Relaxed structures: MgHgSe2

One point defect at a time was put into MgHgSe2: Mg vacancy (5-fold site); Se vacancy (site 2 of 4); Hg vacancy (site 1 of 2). The perfect cell has 32 atoms. Its lattice was held, and the atoms relaxed.

A neutral Se vacancy (site 2 of 4) in MgHgSe2 (P1), 32-atom cell, relaxed in HSE06:
31
Lattice="-6.2829 0.0514 7.9544 7.6795 -6.6812 -0.0048 2.2909 6.7504 7.9344" pbc="T T T"
Se 2.04 -1.795 0.405
Se 7.822 -5.095 1.929
Mg 5.887 -3.402 2.197
Hg 0.453 0.073 3.988
Se 6.111 -1.936 4.304
Hg 4.195 -0.157 4.266
Hg 4.166 -6.501 4.383
Se 1.898 -2.001 4.418
Hg 0.01 -2.953 6.12
Hg 0.392 3.752 6.188
Se -0.227 1.244 6.276
Se 3.584 -5.268 6.541
Se 4.014 0.932 6.674
Mg -6.065 0.059 7.711
Hg 3.774 -2.452 7.849
Mg 1.644 0.353 7.785
Mg -2.278 0.068 7.874
Mg 6.336 0.421 7.858
Se -0.124 -1.559 8.318
Se 0.2 5.081 8.418
Se 2.012 1.706 9.971
Se -2.051 1.516 10.122
Se 6.168 1.71 10.107
Mg -0.078 3.235 10.212
Mg 4.1 3.251 10.224
Mg -4.077 3.003 10.495
Hg 1.659 -0.051 11.842
Se -3.999 4.627 12.434
Se -0.019 4.563 12.433
Hg -1.919 3.604 14.069
Se 1.935 1.249 14.219

A neutral Se vacancy (site 2 of 4) in MgHgSe2 (P1), 32-atom cell, relaxed in PBEsol:
31
Lattice="-6.1622 0.1256 7.8527 7.6653 -6.7028 0.038 2.2421 6.6703 7.8925" pbc="T T T"
Se 2.041 -1.767 0.4
Se 7.795 -5.114 1.94
Mg 5.847 -3.467 2.288
Hg 0.429 -0.002 3.887
Hg 4.098 -0.283 4.189
Hg 4.154 -6.481 4.407
Se 1.916 -2.015 4.43
Se 6.045 -2.041 4.426
Hg 0.464 3.713 6.145
Hg -0.002 -2.925 6.187
Se -0.181 1.223 6.186
Se 3.644 -5.139 6.518
Se 4.015 0.878 6.593
Mg 1.699 -6.57 7.631
Mg 1.691 0.323 7.694
Hg 3.924 -2.416 7.765
Mg -2.195 0.156 7.758
Mg 6.271 0.279 7.811
Se -0.075 -1.51 8.337
Se 0.233 5.038 8.372
Se 2.029 1.662 9.888
Se -1.993 1.536 10.031
Se 6.098 1.571 10.057
Mg -0.017 3.211 10.18
Mg 4.1 3.185 10.177
Mg -3.977 3.09 10.387
Hg 1.664 -0.103 11.722
Se 3.822 -1.946 12.345
Se 0.096 4.611 12.362
Hg -1.827 3.593 13.945
Se 1.986 1.204 14.082

A neutral Se vacancy (site 2 of 4) in MgHgSe2 (P1), 32-atom cell, relaxed in r2SCAN:
31
Lattice="-6.232 0.08 7.931 7.6904 -6.7226 0.0292 2.2546 6.7066 7.9217" pbc="T T T"
Se 2.029 -1.784 0.418
Se 7.809 -5.131 1.963
Mg 5.868 -3.452 2.263
Hg 0.445 0.006 3.942
Hg 4.168 -0.2 4.216
Hg 4.168 -6.538 4.409
Se 1.921 -2.036 4.438
Se 6.047 -2.034 4.403
Hg 0.099 -2.999 6.218
Se -0.213 1.226 6.248
Hg 0.477 3.724 6.184
Se 3.612 -5.25 6.552
Se 4.004 0.875 6.662
Mg 1.652 -6.624 7.716
Mg -2.247 0.099 7.833
Mg 1.647 0.34 7.771
Hg 3.841 -2.458 7.863
Mg 6.307 0.335 7.858
Se -0.092 -1.558 8.374
Se 0.18 5.052 8.418
Se 2.003 1.674 9.965
Se -2.036 1.532 10.085
Se 6.122 1.624 10.098
Mg -0.059 3.224 10.223
Mg 4.091 3.196 10.218
Mg -4.048 3.046 10.445
Hg 1.622 -0.144 11.778
Se 3.761 -2.04 12.405
Se 0.043 4.574 12.425
Hg -1.835 3.565 14.052
Se 1.941 1.177 14.183

A neutral Hg vacancy (site 1 of 2) in MgHgSe2 (P1), 32-atom cell, relaxed in HSE06:
31
Lattice="-6.2829 0.0514 7.9544 7.6795 -6.6812 -0.0048 2.2909 6.7504 7.9344" pbc="T T T"
Se 7.773 -4.848 2.169
Mg 5.652 -3.355 2.409
Hg -0.236 0.09 4.061
Hg 4.667 0.225 4.087
Se 1.736 -2.243 4.296
Se 5.794 -1.979 4.621
Hg 3.661 -3.071 5.987
Hg -0.111 -2.793 6.166
Se 0.239 1.372 6.396
Hg 1.468 3.689 6.588
Se -4.113 1.005 6.809
Se 4.063 1.196 6.758
Se 4.107 3.467 7.44
Mg 1.213 -6.139 7.946
Mg -1.734 0.616 7.901
Mg 1.868 -0.026 7.966
Mg 6.005 0.006 8.091
Se 3.869 -1.722 8.276
Se -0.357 -1.539 8.467
Se 0.505 5.219 8.486
Se 1.829 1.553 10.06
Mg 3.991 2.908 10.082
Mg 3.552 -3.299 10.217
Se -1.982 1.965 10.164
Se 6.111 1.511 10.265
Mg 0.16 3.478 10.312
Se 3.657 -1.765 12.27
Hg 1.992 0.206 12.258
Hg 5.81 -0.124 12.363
Se 0.274 4.992 12.374
Se 1.55 1.452 14.471

A neutral Hg vacancy (site 1 of 2) in MgHgSe2 (P1), 32-atom cell, relaxed in PBEsol:
31
Lattice="-6.1622 0.1256 7.8527 7.6653 -6.7028 0.038 2.2421 6.6703 7.8925" pbc="T T T"
Se 7.748 -4.874 2.156
Mg 5.667 -3.363 2.464
Hg -0.268 0.092 3.978
Se 1.896 -2.11 4.254
Hg 4.457 0.254 4.327
Se 5.819 -1.931 4.623
Hg 3.711 -3.157 5.956
Hg 0.083 -2.759 6.075
Se 0.282 1.363 6.303
Hg 1.488 3.659 6.59
Se -4.004 1.003 6.683
Se 4.047 1.171 6.857
Se 4.125 3.504 7.379
Mg 1.321 -6.1 7.838
Mg -1.664 0.612 7.82
Mg 1.829 -0.052 7.92
Mg 6.061 -0.058 8.048
Se 3.894 -1.702 8.172
Se -0.32 -1.551 8.376
Se 0.504 5.156 8.487
Se 1.86 1.531 9.993
Mg 3.999 2.915 10.031
Mg 3.667 -3.303 10.126
Se -1.943 1.893 10.095
Se 6.089 1.458 10.204
Mg 0.163 3.407 10.309
Hg 1.85 0.046 12.111
Se 3.688 -1.788 12.178
Hg 5.803 -0.205 12.215
Se 0.269 4.911 12.384
Se 1.629 1.426 14.313

A neutral Hg vacancy (site 1 of 2) in MgHgSe2 (P1), 32-atom cell, relaxed in r2SCAN:
31
Lattice="-6.232 0.08 7.931 7.6904 -6.7226 0.0292 2.2546 6.7066 7.9217" pbc="T T T"
Se 7.778 -4.895 2.182
Mg 5.687 -3.382 2.447
Hg -0.367 0.083 4.002
Hg 4.614 0.16 4.136
Se 1.867 -2.192 4.28
Se 5.852 -2.012 4.658
Hg 3.719 -3.181 6.01
Hg 0.079 -2.763 6.154
Se 0.225 1.345 6.365
Hg 1.438 3.661 6.602
Se -4.083 0.96 6.786
Se 4.049 1.18 6.776
Se 4.111 3.474 7.434
Mg 1.252 -6.164 7.94
Mg -1.717 0.587 7.889
Mg 1.861 -0.033 7.963
Mg 5.999 -0.046 8.08
Se 3.867 -1.749 8.275
Se -0.334 -1.557 8.474
Se 0.46 5.188 8.507
Se 1.846 1.541 10.058
Mg 4.003 2.896 10.077
Mg 3.613 -3.339 10.219
Se -1.977 1.918 10.151
Se 6.104 1.462 10.251
Mg 0.148 3.434 10.331
Hg 1.974 0.15 12.247
Se 3.663 -1.822 12.27
Hg 5.802 -0.196 12.303
Se 0.232 4.892 12.438
Se 1.581 1.446 14.455
